Relaxed structures: LaGaSe2

One point defect at a time was put into LaGaSe2: Ga vacancy; Se-on-Ga antisite; La vacancy. The perfect cell has 32 atoms. Its lattice was held, and the atoms relaxed.

LaGaSe2 (C2), relaxed in r2SCAN:
{"group": "C2", "cell": {"a": 6.006, "b": 6.002, "c": 11.437, "beta": 103.98}, "sites": [["Ga", "4c", 0.241, 0.8069, 0.8856], ["La", "4c", 0.1718, 0.9988, 0.3271], ["Se", "4c", 0.1952, 0.2476, 0.8894], ["Se", "4c", 0.1999, 0.5004, 0.3934]]}

LaGaSe2 (C2), relaxed in PBEsol:
{"group": "C2", "cell": {"a": 5.9, "b": 5.904, "c": 11.293, "beta": 104.19}, "sites": [["Ga", "4c", 0.2345, 0.8, 0.8844], ["La", "4c", 0.1697, 0.0007, 0.3282], ["Se", "4c", 0.1977, 0.2511, 0.8872], ["Se", "4c", 0.1984, 0.5017, 0.3922]]}

A neutral Ga vacancy in LaGaSe2 (C2), 32-atom cell, relaxed in r2SCAN:
31
Lattice="6.0064 -6.0016 0.0047 -6.0064 -6.0016 -0.0047 -3.2344 0 -11.1006" pbc="T T T"
Ga -1.965 -10.096 -9.866
Ga 0.875 -7.155 -9.914
Ga -4.996 -7.148 -9.893
Se -4.715 -4.515 -9.855
Se 1.27 -4.507 -9.855
Ga -1.903 -4.265 -9.922
Se -1.685 -7.51 -9.806
Se -1.667 -1.521 -9.848
La -3.094 -6.039 -7.471
La 2.88 -6.024 -7.48
La -0.111 -3.009 -7.457
La -0.119 -8.996 -7.44
Se -3.136 -9.034 -6.702
Se -6.135 -5.999 -6.742
Se -0.111 -5.983 -6.705
Se -3.114 -3.012 -6.736
Se -3.112 -5.993 -4.359
Se -0.116 -2.989 -4.364
Se -0.08 -8.968 -4.316
Se 2.863 -6.038 -4.336
La -3.131 -9.006 -3.612
La -6.137 -6.003 -3.631
La -0.14 -5.971 -3.602
La -3.087 -3.027 -3.617
Ga -1.204 -10.127 -1.254
Se -1.51 -7.527 -1.257
Ga -4.362 -7.245 -1.255
Se 1.445 -4.509 -1.29
Se -1.509 -1.524 -1.264
Se -4.563 -4.49 -1.25
Ga -1.107 -4.045 -1.231

A neutral Ga vacancy in LaGaSe2 (C2), 32-atom cell, relaxed in PBEsol:
31
Lattice="5.9003 -5.9044 -0.01 -5.9003 -5.9044 0.01 -3.1502 0 -10.9433" pbc="T T T"
Ga 0.917 -7.064 -9.755
Ga -1.817 -4.238 -9.754
Ga -1.869 -9.976 -9.723
Se -1.659 -7.362 -9.678
Ga -4.854 -7.071 -9.732
Se -4.625 -4.415 -9.68
Se 1.262 -4.407 -9.703
Se -1.641 -1.486 -9.685
La -3.04 -5.927 -7.351
La 2.834 -5.915 -7.382
La -0.116 -8.835 -7.333
La -0.108 -2.949 -7.347
Se -6.016 -5.892 -6.654
Se -3.072 -8.876 -6.626
Se -0.1 -5.877 -6.621
Se -3.053 -2.954 -6.639
Se -3.04 -5.887 -4.28
Se 2.834 -5.925 -4.284
Se -0.099 -2.934 -4.288
Se -0.067 -8.816 -4.249
La -3.051 -8.848 -3.581
La -6 -5.897 -3.586
La -0.11 -5.87 -3.557
La -3.02 -2.962 -3.562
Ga -1.195 -9.988 -1.255
Se -1.485 -7.383 -1.26
Se 1.468 -4.428 -1.287
Se -1.463 -1.463 -1.26
Ga -4.351 -7.222 -1.245
Se -4.445 -4.436 -1.247
Ga -1.121 -4.02 -1.219

A neutral Se-on-Ga antisite in LaGaSe2 (C2), 32-atom cell, relaxed in r2SCAN:
32
Lattice="6.0064 -6.0016 0.0047 -6.0064 -6.0016 -0.0047 -3.2344 0 -11.1006" pbc="T T T"
Ga -1.957 -10.134 -9.892
Ga -4.918 -7.167 -9.879
Se -4.627 -4.504 -9.859
Se 1.305 -4.451 -9.861
Ga -1.838 -4.291 -9.857
Ga 0.998 -7.105 -9.846
Se -1.572 -7.496 -9.642
Se -1.626 -1.499 -9.634
La -0.069 -9.006 -7.461
La -3.056 -6.03 -7.431
La 2.894 -6.003 -7.434
La -0.086 -3.017 -7.406
Se -3.124 -9.023 -6.775
Se -6.093 -6.002 -6.791
Se -0.074 -5.973 -6.682
Se -3.094 -3.008 -6.709
Se -0.139 -9.01 -4.431
Se -3.145 -6.022 -4.36
Se 2.93 -5.97 -4.394
Se -0.08 -2.938 -4.341
La -3.077 -9.029 -3.776
La -6.164 -5.935 -3.755
La -0.126 -5.984 -3.603
La -3.133 -2.988 -3.605
Se 1.362 -7.47 -1.672
Ga -1.325 -10.182 -1.298
Se -1.908 -7.476 -1.299
Se -4.564 -4.78 -1.275
Ga -1.203 -4.091 -1.25
Se 1.464 -4.064 -1.262
Se -1.176 -1.451 -1.201
Ga -4.527 -7.379 -0.93

A neutral Se-on-Ga antisite in LaGaSe2 (C2), 32-atom cell, relaxed in PBEsol:
32
Lattice="5.9003 -5.9044 -0.01 -5.9003 -5.9044 0.01 -3.1502 0 -10.9433" pbc="T T T"
Ga -1.853 -10.01 -9.726
Ga -4.797 -7.086 -9.705
Ga 1.012 -7.051 -9.712
Se -4.575 -4.403 -9.682
Se 1.288 -4.375 -9.703
Ga -1.769 -4.255 -9.706
Se -1.613 -1.468 -9.59
Se -1.59 -7.353 -9.478
La 2.853 -5.891 -7.356
La -0.084 -8.839 -7.323
La -3.019 -5.906 -7.299
La -0.087 -2.945 -7.316
Se -3.065 -8.861 -6.661
Se -5.99 -5.894 -6.677
Se -0.065 -5.864 -6.618
Se -3.035 -2.933 -6.638
Se -0.103 -8.839 -4.317
Se -3.05 -5.887 -4.263
Se 2.893 -5.857 -4.331
Se -0.072 -2.89 -4.273
La -3.016 -8.847 -3.669
La -0.086 -5.861 -3.583
La -6.008 -5.847 -3.646
La -3.041 -2.912 -3.574
Se 1.386 -7.313 -1.572
Ga -1.297 -10.059 -1.277
Se -1.683 -7.366 -1.286
Se -4.443 -4.572 -1.263
Se 1.485 -4.198 -1.281
Ga -1.239 -4.1 -1.235
Se -1.31 -1.428 -1.242
Ga -4.429 -7.3 -1.091

A neutral La vacancy in LaGaSe2 (C2), 32-atom cell, relaxed in r2SCAN:
31
Lattice="6.0064 -6.0016 0.0047 -6.0064 -6.0016 -0.0047 -3.2344 0 -11.1006" pbc="T T T"
Ga -3.041 -9.14 -10.991
Se 1.336 -4.509 -9.871
Se -1.667 -7.564 -9.831
Se -4.698 -4.465 -9.823
Ga -1.974 -4.164 -9.768
Se -1.741 -1.472 -9.813
Ga -5.134 -7.001 -9.74
Ga 1.619 -7.128 -9.479
La -0.072 -9.01 -7.354
La -3.052 -6.031 -7.333
La -0.056 -3.028 -7.336
Se -3.063 -8.972 -6.737
Se -6.013 -6.006 -6.735
Se -0.097 -6.018 -6.741
Se -3.072 -3.063 -6.746
Se -0.039 -8.988 -4.325
Se -3.009 -6.008 -4.252
Se 2.96 -5.995 -4.276
Se -0.027 -3.013 -4.299
La -3.039 -2.965 -3.751
La -3.025 -9.014 -3.72
La -6.054 -5.994 -3.718
La -0.005 -6.009 -3.678
Ga 4.139 -4.848 -1.277
Se -4.442 -4.536 -1.328
Se -1.397 -7.591 -1.192
Ga -4.397 -7.365 -1.178
Ga 1.973 -7.115 -1.235
Se 1.535 -4.524 -1.226
Ga -1.622 -4.449 -1.182
Se -1.452 -1.495 -1.22

A neutral La vacancy in LaGaSe2 (C2), 32-atom cell, relaxed in PBEsol:
31
Lattice="5.9003 -5.9044 -0.01 -5.9003 -5.9044 0.01 -3.1502 0 -10.9433" pbc="T T T"
Ga -2.951 -8.987 -10.794
Se -1.576 -7.376 -9.661
Se -4.578 -4.36 -9.657
Se 1.288 -4.44 -9.706
Ga -4.993 -6.906 -9.579
Ga -1.882 -4.109 -9.612
Se -1.679 -1.436 -9.647
Ga 1.564 -7.073 -9.339
La -0.08 -8.879 -7.249
La -2.993 -5.922 -7.235
La -0.054 -2.974 -7.237
Se -0.058 -5.924 -6.671
Se -3.013 -2.979 -6.669
Se -3.008 -8.837 -6.648
Se -5.923 -5.914 -6.645
Se -0.025 -8.846 -4.252
Se -2.948 -5.903 -4.189
Se 2.924 -5.895 -4.219
Se -0.016 -2.962 -4.23
La -2.962 -8.861 -3.654
La -2.968 -2.921 -3.681
La -5.928 -5.902 -3.645
La 0.005 -5.91 -3.642
Ga 1.92 -7.008 -1.265
Ga 4.095 -4.754 -1.286
Se -4.351 -4.47 -1.308
Se -1.377 -7.447 -1.207
Ga -4.321 -7.284 -1.168
Ga -1.545 -4.415 -1.194
Se 1.475 -4.411 -1.241
Se -1.393 -1.502 -1.213
